Relaxed structures: LaZn5

In LaZn5, every La atom was replaced by Ca or Sr. Each began in the structure of LaZn5, and the atoms and the lattice relaxed within its symmetry.

LaZn5 (P6/mmm), relaxed in optB88-vdW (SIESTA):
{"group": "P6/mmm", "cell": {"a": 5.401, "c": 4.205}, "sites": [["La", "1a", 0, 0, 0], ["Zn", "2c", "1/3", "2/3", 0], ["Zn", "3g", 0, 0.5, 0.5]]}

CaZn5 (P6/mmm), relaxed in optB88-vdW (SIESTA):
{"group": "P6/mmm", "cell": {"a": 5.301, "c": 4.158}, "sites": [["Ca", "1a", 0, 0, 0], ["Zn", "2c", "1/3", "2/3", 0], ["Zn", "3g", 0, 0.5, 0.5]]}

SrZn5 (P6/mmm), relaxed in PBEsol (VASP):
{"group": "P6/mmm", "cell": {"a": 5.443, "c": 4.172}, "sites": [["Sr", "1a", 0, 0, 0], ["Zn", "2c", "1/3", "2/3", 0], ["Zn", "3g", 0, 0.5, 0.5]]}

SrZn5 (P6/mmm), relaxed in LDA (GPAW):
{"group": "P6/mmm", "cell": {"a": 5.35, "c": 4.095}, "sites": [["Sr", "1a", 0, 0, 0], ["Zn", "2c", "1/3", "2/3", 0], ["Zn", "3g", 0, 0.5, 0.5]]}

SrZn5 (P6/mmm), relaxed in optB88-vdW (SIESTA):
{"group": "P6/mmm", "cell": {"a": 5.485, "c": 4.193}, "sites": [["Sr", "1a", 0, 0, 0], ["Zn", "2c", "1/3", "2/3", 0], ["Zn", "3g", 0, 0.5, 0.5]]}

SrZn5 (P6/mmm), held on the lattice of LaZn5, relaxed in PBEsol (VASP):
{"group": "P6/mmm", "cell": {"a": 5.366, "c": 4.191}, "sites": [["Sr", "1a", 0, 0, 0], ["Zn", "2c", "1/3", "2/3", 0], ["Zn", "3g", 0, 0.5, 0.5]]}

SrZn5 (P6/mmm), held on the lattice of LaZn5, relaxed in LDA (GPAW):
{"group": "P6/mmm", "cell": {"a": 5.294, "c": 4.117}, "sites": [["Sr", "1a", 0, 0, 0], ["Zn", "2c", "1/3", "2/3", 0], ["Zn", "3g", 0, 0.5, 0.5]]}

SrZn5 (P6/mmm), held on the lattice of LaZn5, relaxed in optB88-vdW (SIESTA):
{"group": "P6/mmm", "cell": {"a": 5.401, "c": 4.205}, "sites": [["Sr", "1a", 0, 0, 0], ["Zn", "2c", "1/3", "2/3", 0], ["Zn", "3g", 0, 0.5, 0.5]]}
